BeMgSi2P4 (I-4)

BeMgSi2P4 was built from BeZnSi2P4 (I-4) by replacing Zn by Mg.

We optimised the atoms and lattice with plane-wave r2SCAN in our DFT code, keeping the symmetry. For comparison we relaxed it with the hybrid HSE06 (VASP).

Computing times, on virtual CPUs of a shared AMD EPYC server
Method | k-points | One run
r2SCAN (our DFT code) | 7×7×7 | 42 s on 1 CPU
mBJ (VASP) | 7×7×7 | not given
TASK (VASP) | 7×7×7 | not given
DD-PBE0+SOC (our DFT code) | 4×4×4 | 3 min on 2 CPUs
HSE06 (VASP) | 3×3×3 | not given
One run is the wall time to compute the 8-atom cell from scratch, at fixed geometry with those k-points, plus any analysis of its bands, orbitals and charges, which differs between methods. One run of DD-PBE0+SOC (our DFT code) leaves out the run for its permittivity. Semilocal runs correct the energies, forces and stresses of HSE06 (VASP) for a coarse k-mesh, and a single run's time leaves them out.

The formation energy's elemental references include orthorhombic P. For the thermal conductivity, force constants were fitted to randomly displaced supercells, with k-meshes of their own, for the phonons' Boltzmann equation with three-phonon, four-phonon and isotope scattering. The crystal is perfect, ordered and at its 0 K volume, and conduction and scattering by electrons are left out. With r2SCAN or PBEsol, half of about 90 measured crystals came within a fifth and nine in ten within a factor of 2, not counting the softest and most anharmonic, for which no value is given. A random alloy can conduct several times less than an ordered one, and tens of times less if its masses differ widely. A learned potential lacks long-range dipole forces, and is typically 10 to 25% from DFT. The HSE06 k-mesh is coarse, which can put its gap about 0.05 eV off.

Band gap (eV): r2SCAN gives 1.57, HSE06 gives 1.98
Formation energy (eV/atom): r2SCAN gives −0.437, HSE06 gives −0.416
Volume per atom (Å³): r2SCAN gives 18.76, HSE06 gives 18.61
Mean lattice thermal conductivity at 300 K (W/(m K)): r2SCAN gives 36.3

In r2SCAN the gap is direct; the valence edge is mainly P p.

At 0 K, r2SCAN finds no imaginary vibration at the zone centre.

The crystal is tetragonal (I-4). Its primitive cell in JSON:
{"lattice_angstrom": [[-2.684, 2.684, 5.2097], [2.684, -2.684, 5.2097], [2.684, 2.684, -5.2097]], "species": ["Be", "Si", "Si", "P", "P", "P", "P", "Mg"], "fractional": [[0.0, 0.0, 0.0], [0.5, 0.5, 0.0], [0.75, 0.25, 0.5], [0.6555, 0.1489, 0.0359], [0.8511, 0.887, 0.5066], [0.113, 0.6196, 0.9641], [0.3804, 0.3445, 0.4934], [0.25, 0.75, 0.5]]}